Relaxed structures: SrZn2

Films of SrZn2 with (10-10) faces were cut to different thicknesses. Each has the bulk's composition, and bare surfaces. The in-plane lattice was held at the bulk's, and all atoms relaxed.

SrZn2 (P63/mmc), relaxed in PBEsol:
{"group": "P6_3/mmc", "cell": {"a": 5.77, "c": 8.89}, "sites": [["Sr", "4f", "1/3", "2/3", 0.0529], ["Zn", "2a", 0, 0, 0], ["Zn", "6h", 0.1563, 0.3126, 0.75]]}

The (10-10) surface of SrZn2 (P63/mmc), 5.0 Å film, relaxed in PBEsol:
12
Lattice="5.7696 0 0 0 8.8902 0 0 0 16.3327" pbc="T T F"
Sr 0 0.208 6.277
Sr 0 4.237 6.277
Zn 2.885 2.223 6.502
Zn 1.334 6.668 7.868
Zn 4.436 6.668 7.868
Zn 2.885 0 8.166
Zn 2.885 4.445 8.166
Zn 1.334 2.223 8.465
Zn 4.436 2.223 8.465
Zn 2.885 6.668 9.831
Sr 0 4.653 10.056
Sr 0 8.682 10.056

The (10-10) surface of SrZn2 (P63/mmc), 10.0 Å film, relaxed in PBEsol:
24
Lattice="5.7696 0 0 0 8.8902 0 0 0 21.3319" pbc="T T F"
Sr 0 0.291 6.369
Sr 0 4.154 6.369
Zn 2.885 2.223 6.761
Zn 1.599 6.668 7.656
Zn 4.17 6.668 7.656
Zn 2.885 0.011 8.19
Zn 2.885 4.434 8.19
Zn 1.4 2.223 8.9
Zn 4.37 2.223 8.9
Sr 0 4.941 9.862
Sr 0 8.394 9.862
Zn 2.885 6.668 9.996
Zn 0 2.223 11.336
Sr 2.885 0.496 11.47
Sr 2.885 3.949 11.47
Zn 1.485 6.668 12.432
Zn 4.285 6.668 12.432
Zn 0 4.456 13.142
Zn 0 8.879 13.142
Zn 1.285 2.223 13.676
Zn 4.484 2.223 13.676
Zn 0 6.668 14.571
Sr 2.885 4.737 14.963
Sr 2.885 8.599 14.963

The (10-10) surface of SrZn2 (P63/mmc), 15.0 Å film, relaxed in PBEsol:
36
Lattice="5.7696 0 0 0 8.8902 0 0 0 26.331" pbc="T T F"
Sr 0 0.295 6.362
Sr 0 4.15 6.362
Zn 2.885 2.223 6.738
Zn 1.591 6.668 7.66
Zn 4.179 6.668 7.66
Zn 2.885 0.015 8.204
Zn 2.885 4.43 8.204
Zn 1.405 2.223 8.879
Zn 4.364 2.223 8.879
Sr 0 4.899 9.842
Sr 0 8.437 9.842
Zn 2.885 6.668 9.982
Sr 2.885 0.503 11.482
Sr 2.885 3.942 11.482
Zn 0 2.223 11.617
Zn 1.346 6.668 12.366
Zn 4.424 6.668 12.366
Zn 0 0 13.165
Zn 0 4.445 13.165
Zn 1.346 2.223 13.965
Zn 4.424 2.223 13.965
Zn 0 6.668 14.714
Sr 2.885 4.948 14.849
Sr 2.885 8.387 14.849
Zn 2.885 2.223 16.349
Sr 0 0.453 16.489
Sr 0 3.992 16.489
Zn 1.405 6.668 17.452
Zn 4.364 6.668 17.452
Zn 2.885 4.46 18.127
Zn 2.885 8.875 18.127
Zn 1.591 2.223 18.671
Zn 4.179 2.223 18.671
Zn 2.885 6.668 19.593
Sr 0 4.74 19.969
Sr 0 8.595 19.969
